Triclinic Li4Cu3FeF12 from first principles

The starting structure is that of AgCuF3 (P-1), with the Cu on one of its sites replaced by Fe, and Ag replaced by Li.

VASP relaxed the atoms and the lattice in PBE+U, with PBE PAW potentials (Li_sv, F, Fe_pv, Cu), a 520 eV cutoff, Gaussian smearing of 0.05 eV, U = 5.3 eV on Fe d and 5×5×3 k-points along the computed cell's own vectors. r2SCAN was run once at that geometry, with no U, from the same starting spins. The spins are collinear and spin–orbit coupling is left out, so no moment has an orbital part. An atom's moment is the part within a sphere round it, so the atoms' moments needn't add up to the cell's. In a test, such moments on V to Ni lay typically 0.2 to 0.4 μB from measured ordered moments. In a test, a search of spin orders like the one below ended with antiparallel spins for three in four known antiferromagnets, and with parallel ones for seven in eight ferromagnets.

Computing times, on virtual CPUs of a shared Intel Xeon server
Method | k-points | Work | Runs | Total CPU time
PBE+U (VASP) | 5×5×3 | 1 cell of 20 atoms, relaxed | 8 | 7.7 h
r2SCAN (VASP) | 5×5×3 | 1 cell of 20 atoms, fixed geometry | 1 | 2.1 h
A total includes any relaxation, mostly from another method's geometry, and further runs for band edges, spin states, other properties or references, whose cells and meshes can differ.

The atoms moved far, or the cell changed much in shape, as it relaxed. So its bonds may not be those of the starting structure. In a metal, r2SCAN tends to overstate moments. The PBE+U formation energy is against the pure elements, each relaxed by the same method but with no U on Fe. It includes the fitted corrections of Wang et al. (2021) that the Materials Project uses: −0.462 eV for each F and −2.256 eV for each Fe. In a test on known compounds, such values lay typically 0.05 eV per atom from measured enthalpies, and over 0.18 in one case of ten. It doesn't show whether the crystal is stable against other compounds.

The crystal is triclinic (P-1). Its 20-atom cell in JSON:
{"lattice_angstrom": [[5.2359, 0.043, -0.1114], [0.1497, 5.2401, 0.0401], [-0.1206, 0.1295, 7.9773]], "species": ["Li", "Li", "Li", "Li", "F", "F", "F", "F", "F", "F", "F", "F", "F", "F", "F", "F", "Fe", "Cu", "Cu", "Cu"], "fractional": [[0.4745, 0.4981, 0.7514], [0.5255, 0.5019, 0.2486], [0.9917, 0.0407, 0.7727], [0.0083, 0.9593, 0.2273], [0.6684, 0.6745, 0.9257], [0.3316, 0.3255, 0.0743], [0.8265, 0.1646, 0.0465], [0.1735, 0.8354, 0.9535], [0.672, 0.671, 0.5754], [0.328, 0.329, 0.4246], [0.7993, 0.1212, 0.3934], [0.2007, 0.8788, 0.6066], [0.1136, 0.3847, 0.7344], [0.8864, 0.6153, 0.2656], [0.6254, 0.1518, 0.7109], [0.3746, 0.8482, 0.2891], [0.5, 0.0, 0.5], [0.0, 0.5, 0.0], [0.5, 0.0, 0.0], [0.0, 0.5, 0.5]]}

Spin moments in μB, in the same order of atoms:
PBE+U: 0.00 0.00 0.00 0.00 0.07 0.07 0.06 0.06 0.09 0.09 0.09 0.09 0.04 0.04 0.07 0.07 4.41 0.56 0.52 0.54
r2SCAN: 0.00 0.00 0.00 0.00 0.07 0.07 0.06 0.06 0.11 0.11 0.10 0.10 0.04 0.04 0.09 0.09 4.24 0.59 0.57 0.59

Property | Method and value
Net spin moment of the 20-atom cell | PBE+U gives 7.00 μB, r2SCAN gives 7.00 μB
Formation energy | PBE+U gives −2.480 eV/atom
Volume | PBE+U gives 10.94 Å³ per atom

In PBE+U the state given has parallel spins, and no gap or one of under 0.1 eV. Its spins started with sizes of 5 μB on Fe and 1 μB on Cu. The crystal was first relaxed from a start with parallel spins, and two other patterns of signs were then tried at that geometry. The first state is the one given. The nearest other had antiparallel spins that don't cancel, with a net moment of 4.36 μB for this cell, and lay 7 meV per atom of Cu or Fe above it. So small a difference leaves the true order open. The relaxation kept the symmetry of the atoms and their starting spins. Any distortions of under 0.02 Å were then averaged out.